Relaxed structures: Sr3CuAg2As3

Hydrostatic pressure was applied to Sr3CuAg2As3. The atoms and the lattice relaxed at each pressure.

Sr3CuAg2As3 (R32), relaxed in LDA (VASP):
{"group": "R32", "cell": {"a": 7.454, "c": 12.832}, "sites": [["Ag", "6c", 0, 0, 0.3347], ["As", "9d", 0, 0.317, 0], ["Cu", "3a", 0, 0, 0], ["Sr", "9e", 0, 0.6645, 0.5]]}

Sr3CuAg2As3 (R32), relaxed in r2SCAN+D4 (our DFT code):
{"group": "R32", "cell": {"a": 7.594, "c": 13.019}, "sites": [["Ag", "6c", 0, 0, 0.3346], ["As", "9d", 0, 0.3159, 0], ["Cu", "3a", 0, 0, 0], ["Sr", "9e", 0, 0.6642, 0.5]]}

Sr3CuAg2As3 (R32), at 2 GPa, relaxed in r2SCAN (our DFT code):
{"group": "R32", "cell": {"a": 7.553, "c": 12.886}, "sites": [["Ag", "6c", 0, 0, 0.3346], ["As", "9d", 0, 0.3161, 0], ["Cu", "3a", 0, 0, 0], ["Sr", "9e", 0, 0.6644, 0.5]]}

Sr3CuAg2As3 (R32), at 2 GPa, relaxed in PBEsol (our DFT code):
{"group": "R32", "cell": {"a": 7.47, "c": 12.766}, "sites": [["Ag", "6c", 0, 0, 0.3346], ["As", "9d", 0, 0.317, 0], ["Cu", "3a", 0, 0, 0], ["Sr", "9e", 0, 0.6644, 0.5]]}

Sr3CuAg2As3 (R32), at 2 GPa, relaxed in r2SCAN+D4 (our DFT code):
{"group": "R32", "cell": {"a": 7.533, "c": 12.81}, "sites": [["Ag", "6c", 0, 0, 0.3346], ["As", "9d", 0, 0.3162, 0], ["Cu", "3a", 0, 0, 0], ["Sr", "9e", 0, 0.6645, 0.5]]}

Sr3CuAg2As3 (R32), at 2 GPa, relaxed in HSE06 (our DFT code):
{"group": "R32", "cell": {"a": 7.583, "c": 12.88}, "sites": [["Ag", "6c", 0, 0, 0.3347], ["As", "9d", 0, 0.3178, 0], ["Cu", "3a", 0, 0, 0], ["Sr", "9e", 0, 0.6638, 0.5]]}

Sr3CuAg2As3 (R32), at 4 GPa, relaxed in r2SCAN (our DFT code):
{"group": "R32", "cell": {"a": 7.498, "c": 12.697}, "sites": [["Ag", "6c", 0, 0, 0.3346], ["As", "9d", 0, 0.3163, 0], ["Cu", "3a", 0, 0, 0], ["Sr", "9e", 0, 0.6647, 0.5]]}

Sr3CuAg2As3 (R32), at 4 GPa, relaxed in PBEsol (our DFT code):
{"group": "R32", "cell": {"a": 7.42, "c": 12.568}, "sites": [["Ag", "6c", 0, 0, 0.3349], ["As", "9d", 0, 0.3171, 0], ["Cu", "3a", 0, 0, 0], ["Sr", "9e", 0, 0.6645, 0.5]]}

Sr3CuAg2As3 (R32), at 4 GPa, relaxed in r2SCAN+D4 (our DFT code):
{"group": "R32", "cell": {"a": 7.481, "c": 12.625}, "sites": [["Ag", "6c", 0, 0, 0.3345], ["As", "9d", 0, 0.3164, 0], ["Cu", "3a", 0, 0, 0], ["Sr", "9e", 0, 0.6648, 0.5]]}

Sr3CuAg2As3 (R32), at 4 GPa, relaxed in HSE06 (our DFT code):
{"group": "R32", "cell": {"a": 7.525, "c": 12.682}, "sites": [["Ag", "6c", 0, 0, 0.3346], ["As", "9d", 0, 0.3179, 0], ["Cu", "3a", 0, 0, 0], ["Sr", "9e", 0, 0.6641, 0.5]]}

Sr3CuAg2As3 (R32), at 6 GPa, relaxed in r2SCAN (our DFT code):
{"group": "R32", "cell": {"a": 7.451, "c": 12.525}, "sites": [["Ag", "6c", 0, 0, 0.3345], ["As", "9d", 0, 0.3165, 0], ["Cu", "3a", 0, 0, 0], ["Sr", "9e", 0, 0.6649, 0.5]]}

Sr3CuAg2As3 (R32), at 6 GPa, relaxed in PBEsol (our DFT code):
{"group": "R32", "cell": {"a": 7.376, "c": 12.393}, "sites": [["Ag", "6c", 0, 0, 0.3346], ["As", "9d", 0, 0.3173, 0], ["Cu", "3a", 0, 0, 0], ["Sr", "9e", 0, 0.6648, 0.5]]}

Sr3CuAg2As3 (R32), at 6 GPa, relaxed in LDA (VASP):
{"group": "R32", "cell": {"a": 7.319, "c": 12.283}, "sites": [["Ag", "6c", 0, 0, 0.3345], ["As", "9d", 0, 0.3174, 0], ["Cu", "3a", 0, 0, 0], ["Sr", "9e", 0, 0.6651, 0.5]]}

Sr3CuAg2As3 (R32), at 6 GPa, relaxed in r2SCAN+D4 (our DFT code):
{"group": "R32", "cell": {"a": 7.434, "c": 12.459}, "sites": [["Ag", "6c", 0, 0, 0.3345], ["As", "9d", 0, 0.3165, 0], ["Cu", "3a", 0, 0, 0], ["Sr", "9e", 0, 0.665, 0.5]]}

Sr3CuAg2As3 (R32), at 6 GPa, relaxed in HSE06 (our DFT code):
{"group": "R32", "cell": {"a": 7.475, "c": 12.506}, "sites": [["Ag", "6c", 0, 0, 0.3346], ["As", "9d", 0, 0.318, 0], ["Cu", "3a", 0, 0, 0], ["Sr", "9e", 0, 0.6643, 0.5]]}
